Relaxed structures: W3TiC2Si2

In W3TiC2Si2, every Ti atom was replaced by V, Nb or Mo. Each began in the structure of W3TiC2Si2, and the atoms and the lattice relaxed within its symmetry.

W3TiC2Si2 (P3m1), relaxed in PBEsol (our DFT code):
{"group": "P3m1", "cell": {"a": 3.096, "c": 12.162}, "sites": [["C", "1b", "1/3", "2/3", 0.5002], ["C", "1b", "1/3", "2/3", 0.9996], ["Si", "1a", 0, 0, 0.7497], ["Si", "1c", "2/3", "1/3", 0.2478], ["Ti", "1a", 0, 0, 0.4071], ["W", "1a", 0, 0, 0.095], ["W", "1c", "2/3", "1/3", 0.5945], ["W", "1c", "2/3", "1/3", 0.9059]]}

W3TiC2Si2 (P3m1), relaxed in r2SCAN (our DFT code):
{"group": "P3m1", "cell": {"a": 3.135, "c": 12.032}, "sites": [["C", "1b", "1/3", "2/3", 0.5013], ["C", "1b", "1/3", "2/3", 0.9987], ["Si", "1a", 0, 0, 0.7501], ["Si", "1c", "2/3", "1/3", 0.2466], ["Ti", "1a", 0, 0, 0.4069], ["W", "1a", 0, 0, 0.0946], ["W", "1c", "2/3", "1/3", 0.5969], ["W", "1c", "2/3", "1/3", 0.905]]}

W3TiC2Si2 (P3m1), relaxed in MS0 (VASP):
{"group": "P3m1", "cell": {"a": 3.107, "c": 12.181}, "sites": [["C", "1b", "1/3", "2/3", 0.5008], ["C", "1b", "1/3", "2/3", 0.9992], ["Si", "1a", 0, 0, 0.7502], ["Si", "1c", "2/3", "1/3", 0.2463], ["Ti", "1a", 0, 0, 0.407], ["W", "1a", 0, 0, 0.0946], ["W", "1c", "2/3", "1/3", 0.5959], ["W", "1c", "2/3", "1/3", 0.906]]}

W3VC2Si2 (P3m1), relaxed in r2SCAN (our DFT code):
{"group": "P3m1", "cell": {"a": 3.103, "c": 11.937}, "sites": [["C", "1b", "1/3", "2/3", 0.002], ["C", "1b", "1/3", "2/3", 0.4922], ["Si", "1a", 0, 0, 0.7474], ["Si", "1c", "2/3", "1/3", 0.256], ["V", "1a", 0, 0, 0.406], ["W", "1a", 0, 0, 0.0998], ["W", "1c", "2/3", "1/3", 0.5908], ["W", "1c", "2/3", "1/3", 0.9058]]}

W3VC2Si2 (P3m1), relaxed in MS0 (VASP):
{"group": "P3m1", "cell": {"a": 3.067, "c": 12.124}, "sites": [["C", "1b", "1/3", "2/3", 0.0022], ["C", "1b", "1/3", "2/3", 0.4918], ["Si", "1a", 0, 0, 0.7473], ["Si", "1c", "2/3", "1/3", 0.2562], ["V", "1a", 0, 0, 0.4063], ["W", "1a", 0, 0, 0.0998], ["W", "1c", "2/3", "1/3", 0.5902], ["W", "1c", "2/3", "1/3", 0.9061]]}

W3NbC2Si2 (P3m1), relaxed in r2SCAN (our DFT code):
{"group": "P3m1", "cell": {"a": 3.183, "c": 11.94}, "sites": [["C", "1b", "1/3", "2/3", 0.506], ["C", "1b", "1/3", "2/3", 0.998], ["Nb", "1a", 0, 0, 0.4042], ["Si", "1a", 0, 0, 0.7515], ["Si", "1c", "2/3", "1/3", 0.2438], ["W", "1a", 0, 0, 0.0924], ["W", "1c", "2/3", "1/3", 0.599], ["W", "1c", "2/3", "1/3", 0.9053]]}

W3NbC2Si2 (P3m1), relaxed in MS0 (VASP):
{"group": "P3m1", "cell": {"a": 3.149, "c": 12.106}, "sites": [["C", "1b", "1/3", "2/3", 0.5055], ["C", "1b", "1/3", "2/3", 0.998], ["Nb", "1a", 0, 0, 0.4057], ["Si", "1a", 0, 0, 0.7514], ["Si", "1c", "2/3", "1/3", 0.2433], ["W", "1a", 0, 0, 0.0917], ["W", "1c", "2/3", "1/3", 0.5983], ["W", "1c", "2/3", "1/3", 0.9061]]}

W3MoC2Si2 (P3m1), relaxed in r2SCAN (our DFT code):
{"group": "P3m1", "cell": {"a": 3.125, "c": 12.137}, "sites": [["C", "1b", "1/3", "2/3", 0.5014], ["C", "1b", "1/3", "2/3", 0.9995], ["Mo", "1a", 0, 0, 0.4066], ["Si", "1a", 0, 0, 0.7499], ["Si", "1c", "2/3", "1/3", 0.2496], ["W", "1a", 0, 0, 0.0934], ["W", "1c", "2/3", "1/3", 0.5946], ["W", "1c", "2/3", "1/3", 0.905]]}

W3MoC2Si2 (P3m1), relaxed in MS0 (VASP):
{"group": "P3m1", "cell": {"a": 3.089, "c": 12.323}, "sites": [["C", "1b", "1/3", "2/3", 0.501], ["C", "1b", "1/3", "2/3", 0.9994], ["Mo", "1a", 0, 0, 0.4072], ["Si", "1a", 0, 0, 0.7499], ["Si", "1c", "2/3", "1/3", 0.2495], ["W", "1a", 0, 0, 0.093], ["W", "1c", "2/3", "1/3", 0.5944], ["W", "1c", "2/3", "1/3", 0.9055]]}

W3VC2Si2 (P3m1), held on the lattice of W3TiC2Si2, relaxed in PBEsol (our DFT code):
{"group": "P3m1", "cell": {"a": 3.096, "c": 12.163}, "sites": [["C", "1b", "1/3", "2/3", 0.0019], ["C", "1b", "1/3", "2/3", 0.4928], ["Si", "1a", 0, 0, 0.7472], ["Si", "1c", "2/3", "1/3", 0.2558], ["V", "1a", 0, 0, 0.4082], ["W", "1a", 0, 0, 0.098], ["W", "1c", "2/3", "1/3", 0.5893], ["W", "1c", "2/3", "1/3", 0.9068]]}

W3VC2Si2 (P3m1), held on the lattice of W3TiC2Si2, relaxed in r2SCAN (our DFT code):
{"group": "P3m1", "cell": {"a": 3.135, "c": 12.032}, "sites": [["C", "1b", "1/3", "2/3", 0.0016], ["C", "1b", "1/3", "2/3", 0.4931], ["Si", "1a", 0, 0, 0.7476], ["Si", "1c", "2/3", "1/3", 0.255], ["V", "1a", 0, 0, 0.4071], ["W", "1a", 0, 0, 0.0984], ["W", "1c", "2/3", "1/3", 0.5905], ["W", "1c", "2/3", "1/3", 0.9067]]}

W3VC2Si2 (P3m1), held on the lattice of W3TiC2Si2, relaxed in MS0 (VASP):
{"group": "P3m1", "cell": {"a": 3.107, "c": 12.18}, "sites": [["C", "1b", "1/3", "2/3", 0.0023], ["C", "1b", "1/3", "2/3", 0.4922], ["Si", "1a", 0, 0, 0.7478], ["Si", "1c", "2/3", "1/3", 0.2551], ["V", "1a", 0, 0, 0.4064], ["W", "1a", 0, 0, 0.0988], ["W", "1c", "2/3", "1/3", 0.5894], ["W", "1c", "2/3", "1/3", 0.908]]}
